Relaxed structures: Ta2O5

One point defect at a time was put into Ta2O5: O vacancy (site 3 of 3); O interstitial; H interstitial. The perfect cell has 28 atoms. Its lattice was held, and the atoms relaxed.

A neutral H interstitial in Ta2O5 (C2/c), 28-atom cell, spin-polarized, relaxed in r2SCAN (VASP):
29
Lattice="6.4223 -2.4363 0.0272 -1.3453 4.8727 5.3763 -1.3453 -4.8727 5.3763" pbc="T T T"
O -0.293 -0.499 1.341
Ta 1.479 -1.207 1.438
O 3.367 -2.032 2.018
O 0.815 -2.709 2.558
O 4.452 0.393 2.962
O 1.866 -0.338 3.375
H 5.032 0.901 3.566
Ta 3.67 -1.285 3.974
O -0.962 0.495 4.029
Ta 0.738 -3.688 4.128
Ta 0.83 1.183 4.131
O 2.613 -2.789 4.644
O 2.651 2.106 4.707
O 0.117 -2.191 5.233
O 0.125 2.712 5.225
O 3.661 -5.13 5.537
O 3.67 -0.255 5.516
O 1.136 -4.532 6.076
O 1.168 0.36 6.078
Ta 2.976 -3.547 6.523
Ta 2.999 1.243 6.639
O -1.646 -0.502 6.728
Ta 0.119 -1.197 6.812
O 1.978 -2.072 7.37
O -0.527 -2.698 7.946
O 2.989 0.289 8.226
O 0.466 -0.343 8.763
Ta 2.283 -1.201 9.328
O 4.054 -1.993 9.396

A neutral H interstitial in Ta2O5 (C2/c), 28-atom cell, spin-polarized, relaxed in PBEsol (Quantum ESPRESSO):
29
Lattice="6.4145 -2.4328 0.0302 -1.3411 4.8656 5.3561 -1.3411 -4.8656 5.3561" pbc="T T T"
O -0.289 -0.489 1.34
Ta 1.475 -1.201 1.467
O 3.367 -2.025 2.009
O 0.822 -2.704 2.567
O 4.436 0.392 2.931
O 1.863 -0.339 3.375
H 4.955 0.976 3.561
Ta 3.666 -1.282 3.943
O -0.963 0.492 4.004
Ta 0.734 -3.705 4.132
Ta 0.824 1.18 4.147
O 2.611 -2.783 4.639
O 2.651 2.1 4.675
O 0.115 -2.206 5.228
O 0.136 2.694 5.234
O 3.666 -5.118 5.504
O 3.678 -0.242 5.481
O 1.163 -4.522 6.069
O 1.177 0.346 6.067
Ta 2.988 -3.556 6.478
Ta 3.002 1.256 6.593
O -1.651 -0.488 6.687
Ta 0.127 -1.206 6.804
O 1.986 -2.069 7.324
O -0.518 -2.681 7.93
O 2.993 0.276 8.179
O 0.476 -0.344 8.739
Ta 2.294 -1.207 9.263
O 4.053 -2.03 9.36
